Computed properties of Mo4S4Se3Te (Pm)

The starting structure is that of MoSe2 (P6_3/mmc), with 1/2 of the Se replaced by S and 1/8 of the Se replaced by Te in one ordered arrangement.

How was it computed?
The geometry is from r2SCAN+D3(BJ) (VASP, 450 eV cutoff) under symmetry constraints. Values from rev-vdW-DF2 (VASP) and the machine-learned potential PET-OMAD-S+D3(BJ) follow a separate relaxation.

Computing times, on virtual CPUs of a shared Intel Xeon server
Method | k-points | One run
r2SCAN+D3(BJ) (VASP) | 5×8×2 | not given
r2SCAN+D3(BJ) (GPAW) | 5×8×2 | 4.1 min on 8 CPUs
rev-vdW-DF2 (VASP) | 5×8×2 | not given
r2SCAN (VASP) | 5×8×2 | not given
PET-OMAD-S+D3(BJ) | n/a | under 1 s on 1 CPU
One run is the wall time to compute the 12-atom cell from scratch, at fixed geometry with those k-points, plus any analysis of its bands, orbitals and charges, which differs between methods.

The formation energy's elemental references include the S8 molecule.

What does the calculation predict?
Formation energy (eV/atom): r2SCAN+D3(BJ) gives −0.828, rev-vdW-DF2 gives −0.789, PET-OMAD-S+D3(BJ) gives −0.828
Bulk modulus (GPa): rev-vdW-DF2 gives 52, PET-OMAD-S+D3(BJ) gives 75
Shear modulus (GPa): rev-vdW-DF2 gives 37, PET-OMAD-S+D3(BJ) gives 47

The tight-binding model GFN1-xTB disagrees on the shear modulus, giving 20 GPa.

What is known of its stability?
At 0 K, rev-vdW-DF2 finds no imaginary vibration at the zone centre.

Where are the atoms?
data_Mo4S4Se3Te
_symmetry_space_group_name_H-M 'Pm'
_symmetry_Int_Tables_number 6
_cell_length_a 5.635
_cell_length_b 3.261
_cell_length_c 12.882
_cell_angle_alpha 90
_cell_angle_beta 90.4
_cell_angle_gamma 90
loop_
_atom_site_label
_atom_site_fract_x
_atom_site_fract_y
_atom_site_fract_z
S1 0.3276 0.5 0.8685
S2 0.326 0.5 0.6308
S3 0.8304 0 0.8656
S4 0.6738 0.5 0.374
Se1 0.1765 0 0.3895
Se2 0.1703 0 0.1291
Se3 0.8243 0 0.618
Mo1 0.1638 0 0.7489
Mo2 0.3394 0.5 0.2585
Mo3 0.6574 0.5 0.7494
Mo4 0.8398 0 0.2591
Te1 0.6708 0.5 0.1086